Crystal record: TiNbMoZn (P4mm)

This crystal was built from TiNbMoGa (P4mm) by replacing Ga by Zn.

r2SCAN: meta-GGA DFT (our DFT code), gave the structure
HSE06: hybrid DFT (our DFT code), relaxed for itself

Computing times, on virtual CPUs of a shared AMD EPYC server
Method | k-points | One run
r2SCAN (our DFT code) | 11×11×6 | 44 s on 1 CPU
r2SCAN+rVV10 (VASP) | 11×11×6 | not given
MS0 (VASP) | 11×11×6 | not given
HSE06 (our DFT code) | 9×9×5 | 65 s on 2 CPUs
One run is the wall time to compute the 4-atom cell from scratch, at fixed geometry with those k-points, plus any analysis of its bands, orbitals and charges, which differs between methods.

The plasma energy is the unscreened one, from the bands' slopes on the Fermi surface, which was sampled on a fine grid of its own, and not on the k-mesh. It is not the plasmon's energy, which is shifted by transitions between bands. Among metals that have been measured, Drude fits to optical data mostly come within 10% of such values for simple and noble metals. They are up to about 40% lower for transition metals and their compounds, and lower still for strongly correlated ones. The mean over directions is a root mean square. The resistivity is only the part that phonons cause in a perfect, ordered crystal, by the Boltzmann equation with harmonic phonons and no thermal expansion. In tests, half of 74 compounds measured 1.1 to 2 times r2SCAN's value, or 1.2 to 2.1 times PBEsol's, in part from their defects. A quarter measured more, carbides often several times as much, and a few about a third less than was computed. The mean over directions is the inverse of the mean conductivity, and is near a polycrystal's value. HSE06 tends to make a metal's bands too wide and its moments too large, so a GGA is often nearer to measurement.

The crystal is tetragonal, P4mm (No. 99), with a = 3.260 Å, c = 6.023 Å. Its sites are Ti 1a (0, 0, 0.998); Zn 1b (1/2, 1/2, 0.752); Nb 1a (0, 0, 0.486); Mo 1b (1/2, 1/2, 0.244).

At 0 K, r2SCAN finds no imaginary vibration in a supercell of 128 atoms.

Method | Formation energy (eV/atom) | Volume per atom (Å³) | Resistivity from phonons at 300 K (mean over directions), in μΩ cm | Drude plasma energy (mean over directions), in eV
r2SCAN | −0.164 | 16.00 | 42.1 | 4.15
HSE06 | −0.143 | 16.02 | n/a | n/a

It has no band gap in r2SCAN, and the states at the Fermi level are mainly Nb d, Ti d and Mo d. It has none in HSE06 either.